HfAg (P21/m)

This crystal was derived from HfPd (P21/m) by replacing Pd by Ag.

We optimised the atoms and lattice with plane-wave r2SCAN in our DFT code, keeping the symmetry. For comparison we relaxed it with the hybrid HSE06 (our DFT code).

Computing times, on virtual CPUs of a shared AMD EPYC server
Method | k-points | One run
r2SCAN (our DFT code) | 13×9×8 | 88 s on 1 CPU
r2SCAN (VASP) | 13×9×8 | not given
r2SCAN+SOC (our DFT code) | 13×9×8 | 85 s on 6 CPUs
HSE06 (our DFT code) | 11×7×7 | 51 s on 6 CPUs
HSE12s (our DFT code) | 11×7×7 | 55 s on 6 CPUs
One run is the wall time to compute the 4-atom cell from scratch, at fixed geometry with those k-points, plus any analysis of its bands, orbitals and charges, which differs between methods.

To within 0.02 Å, the relaxed crystal has the higher symmetry Cmcm. In a test of crystals so near a higher symmetry, about one in twenty had stopped over 1 meV per atom short of its minimum. The plasma energy is the unscreened one, from the bands' slopes on the Fermi surface, which was sampled on a fine grid of its own, and not on the k-mesh. It is not the plasmon's energy, which is shifted by transitions between bands. Among metals that have been measured, Drude fits to optical data mostly come within 10% of such values for simple and noble metals. They are up to about 40% lower for transition metals and their compounds, and lower still for strongly correlated ones. The mean over directions is a root mean square. Spin-orbit coupling can matter with Hf: in tests on metals with 5d elements, it lowered the plasma energy by 5% typically and 17% at most. The product ρλ of resistivity and mean free path follows from the Fermi surface alone, which was sampled on a fine grid of its own, and not on the k-mesh. It assumes one mean free path λ for all electrons, and gives neither ρ nor λ by itself. The smaller it is, the less resistivity a thin film's or wire's surfaces add. As a guide to real films it is rough: among metals that have been measured, fits to resistivity against thickness match it for some, and are larger for most, at times tenfold. The mean over directions is a harmonic one. Spin-orbit coupling can matter with Hf: in tests on W and Pt, it raised ρλ by 10 to 25%. HSE06 tends to make a metal's bands too wide and its moments too large, so a GGA is often nearer to measurement.

The crystal is monoclinic (P21/m). Its primitive cell in extended XYZ format, in Å:
4
Lattice="3.1689 0 -0.0321 0 4.4042 0 -1.5279 0 5.6637" pbc="T T T"
Ag 0.049 1.101 4.844
Ag 1.592 3.303 0.788
Hf 0.019 1.101 1.898
Hf 1.622 3.303 3.733

At 0 K, PBEsol in our DFT code finds an imaginary vibration in a supercell of 192 atoms, which may only come from too few k-points, though HSE06 finds no imaginary vibration at the zone centre. In r2SCAN it is unstable against its elements.

Method | Formation energy (eV/atom) | Volume per atom (Å³) | Drude plasma energy (mean over directions), in eV | Resistivity times mean free path, ρλ (mean over directions), in 10⁻¹⁶ Ω m²
r2SCAN | 0.099 | 19.71 | 3.60 | 13.5
HSE06 | 0.135 | 20.07 | n/a | n/a

It has no band gap in r2SCAN. It has none in HSE06 or HSE12s either. VdW-DF2 in the program VASP has no result, as its cell changes shape by over a third as it relaxes.